Relaxed structures: SrNi2Ge2

In SrNi2Ge2, every Ni atom was replaced by Cu, Pd or Ag. Each began in the structure of SrNi2Ge2, and the atoms and the lattice relaxed within its symmetry.

SrNi2Ge2 (I4/mmm), relaxed in AM05 (VASP):
{"group": "I4/mmm", "cell": {"a": 4.128, "c": 10.171}, "sites": [["Ge", "4e", 0, 0, 0.3605], ["Ni", "4d", 0, 0.5, 0.25], ["Sr", "2a", 0, 0, 0]]}

SrNi2Ge2 (I4/mmm), relaxed in SG4 (VASP):
{"group": "I4/mmm", "cell": {"a": 4.128, "c": 10.153}, "sites": [["Ge", "4e", 0, 0, 0.3617], ["Ni", "4d", 0, 0.5, 0.25], ["Sr", "2a", 0, 0, 0]]}

SrNi2Ge2 (I4/mmm), relaxed in r2SCAN+SOC (our DFT code):
{"group": "I4/mmm", "cell": {"a": 4.143, "c": 10.39}, "sites": [["Ge", "4e", 0, 0, 0.3574], ["Ni", "4d", 0, 0.5, 0.25], ["Sr", "2a", 0, 0, 0]]}

SrCu2Ge2 (I4/mmm), relaxed in SG4 (VASP):
{"group": "I4/mmm", "cell": {"a": 4.217, "c": 10.126}, "sites": [["Cu", "4d", 0, 0.5, 0.25], ["Ge", "4e", 0, 0, 0.3732], ["Sr", "2a", 0, 0, 0]]}

SrCu2Ge2 (I4/mmm), relaxed in r2SCAN+SOC (our DFT code):
{"group": "I4/mmm", "cell": {"a": 4.249, "c": 10.201}, "sites": [["Cu", "4d", 0, 0.5, 0.25], ["Ge", "4e", 0, 0, 0.3727], ["Sr", "2a", 0, 0, 0]]}

SrCu2Ge2 (I4/mmm), relaxed in HSE06 (our DFT code):
{"group": "I4/mmm", "cell": {"a": 4.283, "c": 10.204}, "sites": [["Cu", "4d", 0, 0.5, 0.25], ["Ge", "4e", 0, 0, 0.3751], ["Sr", "2a", 0, 0, 0]]}

SrCu2Ge2 (I4/mmm), relaxed in AM05 (SIESTA):
{"group": "I4/mmm", "cell": {"a": 4.224, "c": 10.178}, "sites": [["Cu", "4d", 0, 0.5, 0.25], ["Ge", "4e", 0, 0, 0.374], ["Sr", "2a", 0, 0, 0]]}

SrPd2Ge2 (I4/mmm), relaxed in SG4 (VASP):
{"group": "I4/mmm", "cell": {"a": 4.358, "c": 10.213}, "sites": [["Ge", "4e", 0, 0, 0.3716], ["Pd", "4d", 0, 0.5, 0.25], ["Sr", "2a", 0, 0, 0]]}

SrPd2Ge2 (I4/mmm), relaxed in r2SCAN+SOC (our DFT code):
{"group": "I4/mmm", "cell": {"a": 4.401, "c": 10.271}, "sites": [["Ge", "4e", 0, 0, 0.3704], ["Pd", "4d", 0, 0.5, 0.25], ["Sr", "2a", 0, 0, 0]]}

SrPd2Ge2 (I4/mmm), relaxed in HSE06 (our DFT code):
{"group": "I4/mmm", "cell": {"a": 4.443, "c": 10.116}, "sites": [["Ge", "4e", 0, 0, 0.3687], ["Pd", "4d", 0, 0.5, 0.25], ["Sr", "2a", 0, 0, 0]]}

SrPd2Ge2 (I4/mmm), relaxed in AM05 (SIESTA):
{"group": "I4/mmm", "cell": {"a": 4.4, "c": 10.14}, "sites": [["Ge", "4e", 0, 0, 0.3711], ["Pd", "4d", 0, 0.5, 0.25], ["Sr", "2a", 0, 0, 0]]}

SrAg2Ge2 (I4/mmm), relaxed in AM05 (VASP):
{"group": "I4/mmm", "cell": {"a": 4.423, "c": 10.674}, "sites": [["Ag", "4d", 0, 0.5, 0.25], ["Ge", "4e", 0, 0, 0.3847], ["Sr", "2a", 0, 0, 0]]}

SrAg2Ge2 (I4/mmm), relaxed in SG4 (VASP):
{"group": "I4/mmm", "cell": {"a": 4.412, "c": 10.69}, "sites": [["Ag", "4d", 0, 0.5, 0.25], ["Ge", "4e", 0, 0, 0.385], ["Sr", "2a", 0, 0, 0]]}

SrAg2Ge2 (I4/mmm), relaxed in r2SCAN+SOC (our DFT code):
{"group": "I4/mmm", "cell": {"a": 4.457, "c": 10.816}, "sites": [["Ag", "4d", 0, 0.5, 0.25], ["Ge", "4e", 0, 0, 0.3867], ["Sr", "2a", 0, 0, 0]]}

SrAg2Ge2 (I4/mmm), relaxed in HSE06 (our DFT code):
{"group": "I4/mmm", "cell": {"a": 4.479, "c": 10.821}, "sites": [["Ag", "4d", 0, 0.5, 0.25], ["Ge", "4e", 0, 0, 0.3873], ["Sr", "2a", 0, 0, 0]]}

SrAg2Ge2 (I4/mmm), held on the lattice of SrNi2Ge2, relaxed in r2SCAN (our DFT code):
{"group": "I4/mmm", "cell": {"a": 4.143, "c": 10.388}, "sites": [["Ag", "4d", 0, 0.5, 0.25], ["Ge", "4e", 0, 0, 0.3893], ["Sr", "2a", 0, 0, 0]]}

SrAg2Ge2 (I4/mmm), held on the lattice of SrNi2Ge2, relaxed in PBEsol (our DFT code):
{"group": "I4/mmm", "cell": {"a": 4.122, "c": 10.18}, "sites": [["Ag", "4d", 0, 0.5, 0.25], ["Ge", "4e", 0, 0, 0.3878], ["Sr", "2a", 0, 0, 0]]}

SrAg2Ge2 (I4/mmm), held on the lattice of SrNi2Ge2, relaxed in SG4 (VASP):
{"group": "I4/mmm", "cell": {"a": 4.128, "c": 10.153}, "sites": [["Ag", "4d", 0, 0.5, 0.25], ["Ge", "4e", 0, 0, 0.3876], ["Sr", "2a", 0, 0, 0]]}

SrAg2Ge2 (I4/mmm), held on the lattice of SrNi2Ge2, relaxed in r2SCAN+SOC (our DFT code):
{"group": "I4/mmm", "cell": {"a": 4.143, "c": 10.39}, "sites": [["Ag", "4d", 0, 0.5, 0.25], ["Ge", "4e", 0, 0, 0.3892], ["Sr", "2a", 0, 0, 0]]}

SrAg2Ge2 (I4/mmm), held on the lattice of SrNi2Ge2, relaxed in HSE06 (our DFT code):
{"group": "I4/mmm", "cell": {"a": 4.203, "c": 10.149}, "sites": [["Ag", "4d", 0, 0.5, 0.25], ["Ge", "4e", 0, 0, 0.3874], ["Sr", "2a", 0, 0, 0]]}

SrAg2Ge2 (I4/mmm), held on the lattice of SrNi2Ge2, relaxed in AM05 (SIESTA):
{"group": "I4/mmm", "cell": {"a": 4.129, "c": 10.138}, "sites": [["Ag", "4d", 0, 0.5, 0.25], ["Ge", "4e", 0, 0, 0.3875], ["Sr", "2a", 0, 0, 0]]}
